Relaxed structures: SiO2

In strained SiO2, one O atom in 16 was replaced by N, F or P. All runs used one cell of 24 atoms, in which the atoms and the lattice normal to the strained plane relaxed.

SiO2 (P42/mnm), under +1% of biaxial strain in the (001) plane, relaxed in PBE:
{"group": "P4_2/mnm", "cell": {"a": 4.276, "c": 2.678}, "sites": [["O", "4f", 0.1919, 0.8081, 0.5], ["Si", "2a", 0, 0, 0]]}

N substituting for O in SiO2 (P42/mnm), under +1% of biaxial strain in the (001) plane, 1 in 16, spin-polarized, relaxed in PBE:
{"group": "Imm2", "cell": {"a": 6.047, "b": 10.769, "c": 6.047}, "sites": [["N", "2a", 0, 0, 0.6963], ["O", "2a", 0, 0, 0.3036], ["O", "2b", 0, 0.5, 0.3083], ["O", "2b", 0, 0.5, 0.6921], ["O", "4d", 0, 0.2505, 0.3076], ["O", "4d", 0, 0.2517, 0.6921], ["O", "8e", 0.1919, 0.3755, 0.9999], ["O", "8e", 0.1929, 0.126, 0.0012], ["Si", "2a", 0, 0, 0.0016], ["Si", "2b", 0, 0.5, 0.9989], ["Si", "4d", 0, 0.1261, 0.4981], ["Si", "4d", 0, 0.2498, 0.9989], ["Si", "4d", 0, 0.3751, 0.5006]]}

F substituting for O in SiO2 (P42/mnm), under +1% of biaxial strain in the (001) plane, 1 in 16, relaxed in PBE:
{"group": "Imm2", "cell": {"a": 6.047, "b": 10.974, "c": 6.047}, "sites": [["F", "2a", 0, 0, 0.7139], ["O", "2a", 0, 0, 0.3124], ["O", "2b", 0, 0.5, 0.3068], ["O", "2b", 0, 0.5, 0.6917], ["O", "4d", 0, 0.2536, 0.6912], ["O", "4d", 0, 0.255, 0.3028], ["O", "8e", 0.192, 0.1251, 0.0016], ["O", "8e", 0.1936, 0.3754, 0.9988], ["Si", "2a", 0, 0, 0.0239], ["Si", "2b", 0, 0.5, 0.9989], ["Si", "4d", 0, 0.1347, 0.4871], ["Si", "4d", 0, 0.2505, 0.9943], ["Si", "4d", 0, 0.3775, 0.4999]]}

P substituting for O in SiO2 (P42/mnm), under +1% of biaxial strain in the (001) plane, 1 in 16, spin-polarized, relaxed in PBE:
{"group": "Imm2", "cell": {"a": 6.047, "b": 11.146, "c": 6.047}, "sites": [["O", "2a", 0, 0, 0.3111], ["O", "2b", 0, 0.5, 0.3049], ["O", "2b", 0, 0.5, 0.6886], ["O", "4d", 0, 0.2544, 0.6891], ["O", "4d", 0, 0.2572, 0.3028], ["O", "8e", 0.1895, 0.373, 0.9874], ["O", "8e", 0.1954, 0.1302, 0.0147], ["P", "2a", 0, 0, 0.7101], ["Si", "2a", 0, 0, 0.0431], ["Si", "2b", 0, 0.5, 0.9918], ["Si", "4d", 0, 0.1399, 0.4859], ["Si", "4d", 0, 0.2509, 0.9914], ["Si", "4d", 0, 0.3769, 0.5018]]}
